Relaxed structures: Sr3NbRu2O9

Biaxial strain was applied to Sr3NbRu2O9 in the (001) plane. Positive strain is tensile. Indices refer to the conventional cell of the ordered crystal (Cmmm). The atoms and the rest of the lattice relaxed, so that the only stress is the imposed one.

Sr3NbRu2O9 (Cmmm), -2% biaxial strain in the (001) plane, spin-polarized, relaxed in PBE (VASP):
{"group": "Cmmm", "cell": {"a": 5.535, "b": 16.626, "c": 4.063}, "sites": [["Nb", "2b", 0, 0.5, 0], ["O", "2c", 0, 0.5, 0.5], ["O", "4e", 0.25, 0.25, 0], ["O", "4j", 0, 0.1641, 0.5], ["O", "8p", 0.2494, 0.4179, 0], ["Ru", "4i", 0, 0.1664, 0], ["Sr", "2d", 0, 0, 0.5], ["Sr", "4j", 0, 0.3255, 0.5]]}

Sr3NbRu2O9 (Cmmm), -1% biaxial strain in the (001) plane, spin-polarized, relaxed in PBE (VASP):
{"group": "Cmmm", "cell": {"a": 5.592, "b": 16.795, "c": 4.027}, "sites": [["Nb", "2b", 0, 0.5, 0], ["O", "2c", 0, 0.5, 0.5], ["O", "4e", 0.25, 0.25, 0], ["O", "4j", 0, 0.1646, 0.5], ["O", "8p", 0.2492, 0.4183, 0], ["Ru", "4i", 0, 0.1659, 0], ["Sr", "2d", 0, 0, 0.5], ["Sr", "4j", 0, 0.3246, 0.5]]}

Sr3NbRu2O9 (Cmmm), +1% biaxial strain in the (001) plane, spin-polarized, relaxed in PBE (VASP):
{"group": "Cmmm", "cell": {"a": 5.704, "b": 17.135, "c": 3.979}, "sites": [["Nb", "2b", 0, 0.5, 0], ["O", "2c", 0, 0.5, 0.5], ["O", "4e", 0.25, 0.25, 0], ["O", "4j", 0, 0.1644, 0.5], ["O", "8p", 0.2485, 0.4189, 0], ["Ru", "4i", 0, 0.1653, 0], ["Sr", "2d", 0, 0, 0.5], ["Sr", "4j", 0, 0.323, 0.5]]}

Sr3NbRu2O9 (Cmmm), +2% biaxial strain in the (001) plane, spin-polarized, relaxed in PBE (VASP):
{"group": "Cmmm", "cell": {"a": 5.761, "b": 17.304, "c": 3.949}, "sites": [["Nb", "2b", 0, 0.5, 0], ["O", "2c", 0, 0.5, 0.5], ["O", "4e", 0.25, 0.25, 0], ["O", "4j", 0, 0.1642, 0.5], ["O", "8p", 0.248, 0.4192, 0], ["Ru", "4i", 0, 0.1647, 0], ["Sr", "2d", 0, 0, 0.5], ["Sr", "4j", 0, 0.3222, 0.5]]}

Sr3NbRu2O9 (Cmmm), +2% biaxial strain in the (001) plane, other dimensions held, spin-polarized, relaxed in PBE (VASP):
{"group": "Cmmm", "cell": {"a": 5.761, "b": 17.304, "c": 4.003}, "sites": [["Nb", "2b", 0, 0.5, 0], ["O", "2c", 0, 0.5, 0.5], ["O", "4e", 0.25, 0.25, 0], ["O", "4j", 0, 0.1646, 0.5], ["O", "8p", 0.2481, 0.4192, 0], ["Ru", "4i", 0, 0.165, 0], ["Sr", "2d", 0, 0, 0.5], ["Sr", "4j", 0, 0.3222, 0.5]]}
